Crystal record: In4Ga3N7 (I-4m2)

The starting structure is that of InN (F-43m), with 3/7 of the In replaced by Ga in one ordered arrangement.

r2SCAN: meta-GGA DFT (our DFT code), gave the structure
PBEsol: plane-wave DFT (our DFT code), relaxed for itself
MACE-MPA-0: machine-learned potential, relaxed for itself
HSE06: hybrid DFT (our DFT code), relaxed for itself

Computing times, on virtual CPUs of a shared AMD EPYC server
Method | k-points | One run
r2SCAN (our DFT code) | 7×7×7 | 2.1 min on 1 CPU
r2SCAN (VASP) | 7×7×7 | not given
PBEsol (our DFT code) | 7×7×7 | 74 s on 1 CPU
LAK (VASP) | 7×7×7 | not given
OFR2 (VASP) | 7×7×7 | not given
r2SCANh (our DFT code) | 4×4×4 | 2.6 min on 2 CPUs
HSE06 (our DFT code) | 4×4×4 | 2 min on 2 CPUs
HSE06 (VASP) | 4×4×4 | not given
MACE-MPA-0 | n/a | under 1 s on 1 CPU
One run is the wall time to compute the 14-atom cell from scratch, at fixed geometry with those k-points, plus any analysis of its bands, orbitals and charges, which differs between methods. Semilocal runs correct the energies, forces and stresses of r2SCANh (our DFT code), HSE06 (our DFT code) and HSE06 (VASP) for a coarse k-mesh, and a single run's time leaves them out.

The hardness isn't simulated, but is estimated as 0.151 times the shear modulus, by Teter's empirical rule. In tests on known covalent crystals, that was typically within 20% of the measured hardness, and at times 50% off. It leaves out the hardening of real samples by alloying, dopants and other defects.

Method | Formation energy (eV/atom) | Bulk modulus (GPa) | Vickers hardness estimate (GPa) | Shear modulus (GPa)
r2SCAN | −0.277 | n/a | n/a | n/a
PBEsol | −0.198 | 155 | 10.4 | 69
MACE-MPA-0 | −0.158 | 124 | 8.9 | 59
HSE06 | −0.139 | n/a | n/a | n/a

The tight-binding model GFN1-xTB disagrees on the shear modulus, giving 37 GPa.

At 0 K, PBEsol finds no imaginary vibration at the zone centre.

The crystal is tetragonal, I-4m2 (No. 119), with a = 3.368 Å, c = 33.742 Å. Its sites are N 4f (0, 1/2, 0.1881), 4f (1/2, 0, 0.1095), 4f (0, 1/2, 0.0309), 2d (1/2, 0, 1/4); Ga 4e (0, 0, 0.2190), 2b (0, 0, 1/2); In 4e (0, 0, 0.3513), 4e (0, 0, 0.0703). In has 4 N at 2.14 to 2.15 Å; Ga has 4 N at 1.98 Å.